Relaxed structures: MnFeCoPd

In MnFeCoPd, every Pd atom was replaced by Ni or Pt. Each began in the structure of MnFeCoPd, and the atoms and the lattice relaxed within its symmetry.

MnFeCoNi (Amm2), held on the lattice of MnFeCoPd, spin-polarized, relaxed in PBE (GPAW):
{"group": "Amm2", "cell": {"a": 4.188, "b": 5.995, "c": 8.485}, "sites": [["Co", "2a", 0, 0, 0.0006], ["Co", "2b", 0.5, 0, 0.7479], ["Fe", "4e", 0.5, 0.2444, 0.9993], ["Mn", "4d", 0, 0.2478, 0.7505], ["Ni", "2a", 0, 0, 0.5005], ["Ni", "2b", 0.5, 0, 0.2514]]}
